Relaxed structures: LiPd2Ge

In LiPd2Ge, every Li atom was replaced by Mn, Ag or Au. Each began in the structure of LiPd2Ge, and the atoms and the lattice relaxed within its symmetry.

AgPd2Ge (Fm-3m), held on the lattice of LiPd2Ge, relaxed in PBEsol (GPAW):
{"group": "Fm-3m", "cell": {"a": 6.001}, "sites": [["Ag", "4b", 0, 0, 0.5], ["Ge", "4a", 0, 0, 0], ["Pd", "8c", 0.25, 0.25, 0.25]]}
